Relaxed structures: V2CrS4Se2

Biaxial strain was applied to V2CrS4Se2 in the (0001) plane. Positive strain is tensile. Indices refer to the conventional cell of the ordered crystal (P3m1). The atoms and the rest of the lattice relaxed, so that the only stress is the imposed one.

V2CrS4Se2 (P3m1), +0.75% biaxial strain in the (0001) plane, spin-polarized, relaxed in rev-vdW-DF2 (VASP):
{"group": "P3m1", "cell": {"a": 3.193, "c": 18.631}, "sites": [["Cr", "1a", 0, 0, 0.9986], ["S", "1a", 0, 0, 0.5931], ["S", "1a", 0, 0, 0.7512], ["S", "1b", "1/3", "2/3", 0.2757], ["S", "1b", "1/3", "2/3", 0.434], ["Se", "1b", "1/3", "2/3", 0.083], ["Se", "1b", "1/3", "2/3", 0.9143], ["V", "1a", 0, 0, 0.355], ["V", "1b", "1/3", "2/3", 0.672]]}

V2CrS4Se2 (P3m1), +1.5% biaxial strain in the (0001) plane, spin-polarized, relaxed in rev-vdW-DF2 (VASP):
{"group": "P3m1", "cell": {"a": 3.217, "c": 18.55}, "sites": [["Cr", "1a", 0, 0, 0.9985], ["S", "1a", 0, 0, 0.5932], ["S", "1a", 0, 0, 0.7512], ["S", "1b", "1/3", "2/3", 0.2757], ["S", "1b", "1/3", "2/3", 0.434], ["Se", "1b", "1/3", "2/3", 0.0829], ["Se", "1b", "1/3", "2/3", 0.9143], ["V", "1a", 0, 0, 0.355], ["V", "1b", "1/3", "2/3", 0.672]]}

V2CrS4Se2 (P3m1), +2.25% biaxial strain in the (0001) plane, spin-polarized, relaxed in rev-vdW-DF2 (VASP):
{"group": "P3m1", "cell": {"a": 3.24, "c": 18.444}, "sites": [["Cr", "1a", 0, 0, 0.9984], ["S", "1a", 0, 0, 0.5932], ["S", "1a", 0, 0, 0.7514], ["S", "1b", "1/3", "2/3", 0.2757], ["S", "1b", "1/3", "2/3", 0.4341], ["Se", "1b", "1/3", "2/3", 0.0829], ["Se", "1b", "1/3", "2/3", 0.9142], ["V", "1a", 0, 0, 0.355], ["V", "1b", "1/3", "2/3", 0.672]]}

V2CrS4Se2 (P3m1), +2.25% biaxial strain in the (0001) plane, other dimensions held, spin-polarized, relaxed in rev-vdW-DF2 (VASP):
{"group": "P3m1", "cell": {"a": 3.24, "c": 18.703}, "sites": [["Cr", "1a", 0, 0, 0.998], ["S", "1a", 0, 0, 0.594], ["S", "1a", 0, 0, 0.7504], ["S", "1b", "1/3", "2/3", 0.2771], ["S", "1b", "1/3", "2/3", 0.4337], ["Se", "1b", "1/3", "2/3", 0.0814], ["Se", "1b", "1/3", "2/3", 0.9147], ["V", "1a", 0, 0, 0.3556], ["V", "1b", "1/3", "2/3", 0.672]]}
